Relaxed structures: Cu6FeGeS8

Biaxial strain was applied to Cu6FeGeS8 in the (001) plane. Positive strain is tensile. Indices refer to the conventional cell of the ordered crystal (F-43m). The atoms and the rest of the lattice relaxed, so that the only stress is the imposed one.

Cu6FeGeS8 (F-43m), -0.8% biaxial strain in the (001) plane, spin-polarized, relaxed in PBEsol (GPAW):
{"group": "I-4m2", "cell": {"a": 7.267, "c": 10.478}, "sites": [["Cu", "4f", 0, 0.5, 0.504], ["Cu", "8h", 0.2449, 0.2551, 0.75], ["Fe", "2a", 0, 0, 0], ["Ge", "2b", 0, 0, 0.5], ["S", "8i", 0, 0.243, 0.879], ["S", "8i", 0, 0.2515, 0.374]]}

Cu6FeGeS8 (F-43m), -1.6% biaxial strain in the (001) plane, spin-polarized, relaxed in PBEsol (GPAW):
{"group": "I-4m2", "cell": {"a": 7.209, "c": 10.598}, "sites": [["Cu", "4f", 0, 0.5, 0.5032], ["Cu", "8h", 0.2444, 0.2556, 0.75], ["Fe", "2a", 0, 0, 0], ["Ge", "2b", 0, 0, 0.5], ["S", "8i", 0, 0.2434, 0.8793], ["S", "8i", 0, 0.2514, 0.3737]]}

Cu6FeGeS8 (F-43m), -2.4% biaxial strain in the (001) plane, spin-polarized, relaxed in PBEsol (GPAW):
{"group": "I-4m2", "cell": {"a": 7.15, "c": 10.718}, "sites": [["Cu", "4f", 0, 0.5, 0.5024], ["Cu", "8h", 0.2439, 0.2561, 0.75], ["Fe", "2a", 0, 0, 0], ["Ge", "2b", 0, 0, 0.5], ["S", "8i", 0, 0.2438, 0.8797], ["S", "8i", 0, 0.2514, 0.3734]]}

Cu6FeGeS8 (F-43m), -2.4% biaxial strain in the (001) plane, other dimensions held, spin-polarized, relaxed in PBEsol (GPAW):
{"group": "I-4m2", "cell": {"a": 7.15, "c": 10.36}, "sites": [["Cu", "4f", 0, 0.5, 0.5034], ["Cu", "8h", 0.2444, 0.2556, 0.75], ["Fe", "2a", 0, 0, 0], ["Ge", "2b", 0, 0, 0.5], ["S", "8i", 0, 0.243, 0.8794], ["S", "8i", 0, 0.2521, 0.3732]]}
